Relaxed structures: Zn4SnSiO8

In Zn4SnSiO8, every Zn atom was replaced by Mg or Cd. Each began in the structure of Zn4SnSiO8, and the atoms and the lattice relaxed within its symmetry.

Zn4SnSiO8 (P3m1), unstable to distortion according to a learned potential, relaxed in PBEsol (GPAW):
{"group": "P3m1", "cell": {"a": 6.033, "c": 5.071}, "sites": [["O", "1a", 0, 0, 0.7459], ["O", "1c", "2/3", "1/3", 0.3343], ["O", "3d", 0.1454, 0.2908, 0.2118], ["O", "3d", 0.5043, 0.0087, 0.7556], ["Si", "1a", 0, 0, 0.0751], ["Sn", "1c", "2/3", "1/3", 0.9574], ["Zn", "1b", "1/3", "2/3", 0.9563], ["Zn", "3d", 0.322, 0.161, 0.5096]]}

Zn4SnSiO8 (P3m1), unstable to distortion according to a learned potential, relaxed in r2SCAN (VASP):
{"group": "P3m1", "cell": {"a": 6.051, "c": 5.077}, "sites": [["O", "1a", 0, 0, 0.7496], ["O", "1c", "2/3", "1/3", 0.3339], ["O", "3d", 0.1435, 0.287, 0.2104], ["O", "3d", 0.5047, 0.0093, 0.756], ["Si", "1a", 0, 0, 0.075], ["Sn", "1c", "2/3", "1/3", 0.9576], ["Zn", "1b", "1/3", "2/3", 0.9547], ["Zn", "3d", 0.3219, 0.161, 0.51]]}

Zn4SnSiO8 (P3m1), unstable to distortion according to a learned potential, relaxed in optPBE-vdW (VASP):
{"group": "P3m1", "cell": {"a": 6.156, "c": 5.14}, "sites": [["O", "1a", 0, 0, 0.7512], ["O", "1c", "2/3", "1/3", 0.3345], ["O", "3d", 0.1427, 0.2854, 0.2112], ["O", "3d", 0.5051, 0.0102, 0.7561], ["Si", "1a", 0, 0, 0.0762], ["Sn", "1c", "2/3", "1/3", 0.9576], ["Zn", "1b", "1/3", "2/3", 0.9505], ["Zn", "3d", 0.3217, 0.1608, 0.5094]]}

Zn4SnSiO8 (P3m1), unstable to distortion according to a learned potential, relaxed in BLYP+D3 (SIESTA):
{"group": "P3m1", "cell": {"a": 6.143, "c": 5.153}, "sites": [["O", "1a", 0, 0, 0.75], ["O", "1c", "2/3", "1/3", 0.3366], ["O", "3d", 0.1439, 0.2879, 0.2121], ["O", "3d", 0.5034, 0.0068, 0.7524], ["Si", "1a", 0, 0, 0.0762], ["Sn", "1c", "2/3", "1/3", 0.9574], ["Zn", "1b", "1/3", "2/3", 0.9571], ["Zn", "3d", 0.3211, 0.1606, 0.5097]]}

Mg4SnSiO8 (P3m1), relaxed in optPBE-vdW (VASP):
{"group": "P3m1", "cell": {"a": 6.086, "c": 5.067}, "sites": [["Mg", "1b", "1/3", "2/3", 0.9666], ["Mg", "3d", 0.3254, 0.1627, 0.5083], ["O", "1a", 0, 0, 0.7445], ["O", "1c", "2/3", "1/3", 0.3335], ["O", "3d", 0.1428, 0.2856, 0.2171], ["O", "3d", 0.5043, 0.0086, 0.7505], ["Si", "1a", 0, 0, 0.0727], ["Sn", "1c", "2/3", "1/3", 0.9551]]}

Mg4SnSiO8 (P3m1), relaxed in BLYP+D3 (SIESTA):
{"group": "P3m1", "cell": {"a": 6.11, "c": 5.087}, "sites": [["Mg", "1b", "1/3", "2/3", 0.9725], ["Mg", "3d", 0.3243, 0.1621, 0.5073], ["O", "1a", 0, 0, 0.7452], ["O", "1c", "2/3", "1/3", 0.3341], ["O", "3d", 0.1432, 0.2864, 0.2187], ["O", "3d", 0.5029, 0.0057, 0.7478], ["Si", "1a", 0, 0, 0.0738], ["Sn", "1c", "2/3", "1/3", 0.953]]}

Cd4SnSiO8 (P3m1), relaxed in PBEsol (GPAW):
{"group": "P3m1", "cell": {"a": 6.472, "c": 5.388}, "sites": [["Cd", "1b", "1/3", "2/3", 0.9765], ["Cd", "3d", 0.3208, 0.1604, 0.5072], ["O", "1a", 0, 0, 0.7668], ["O", "1c", "2/3", "1/3", 0.3071], ["O", "3d", 0.1374, 0.2748, 0.1983], ["O", "3d", 0.5121, 0.0242, 0.7695], ["Si", "1a", 0, 0, 0.074], ["Sn", "1c", "2/3", "1/3", 0.9505]]}

Cd4SnSiO8 (P3m1), relaxed in r2SCAN (VASP):
{"group": "P3m1", "cell": {"a": 6.514, "c": 5.41}, "sites": [["Cd", "1b", "1/3", "2/3", 0.9784], ["Cd", "3d", 0.3205, 0.1603, 0.5073], ["O", "1a", 0, 0, 0.7709], ["O", "1c", "2/3", "1/3", 0.3051], ["O", "3d", 0.1352, 0.2704, 0.1964], ["O", "3d", 0.5128, 0.0256, 0.7704], ["Si", "1a", 0, 0, 0.0735], ["Sn", "1c", "2/3", "1/3", 0.9498]]}

Cd4SnSiO8 (P3m1), relaxed in optPBE-vdW (VASP):
{"group": "P3m1", "cell": {"a": 6.611, "c": 5.469}, "sites": [["Cd", "1b", "1/3", "2/3", 0.9773], ["Cd", "3d", 0.3205, 0.1603, 0.5072], ["O", "1a", 0, 0, 0.7712], ["O", "1c", "2/3", "1/3", 0.306], ["O", "3d", 0.1348, 0.2696, 0.1966], ["O", "3d", 0.5128, 0.0257, 0.77], ["Si", "1a", 0, 0, 0.0738], ["Sn", "1c", "2/3", "1/3", 0.95]]}

Cd4SnSiO8 (P3m1), relaxed in BLYP+D3 (SIESTA):
{"group": "P3m1", "cell": {"a": 6.631, "c": 5.491}, "sites": [["Cd", "1b", "1/3", "2/3", 0.9797], ["Cd", "3d", 0.3199, 0.1599, 0.5077], ["O", "1a", 0, 0, 0.7695], ["O", "1c", "2/3", "1/3", 0.3097], ["O", "3d", 0.1356, 0.2712, 0.1972], ["O", "3d", 0.5116, 0.0232, 0.7675], ["Si", "1a", 0, 0, 0.0733], ["Sn", "1c", "2/3", "1/3", 0.951]]}
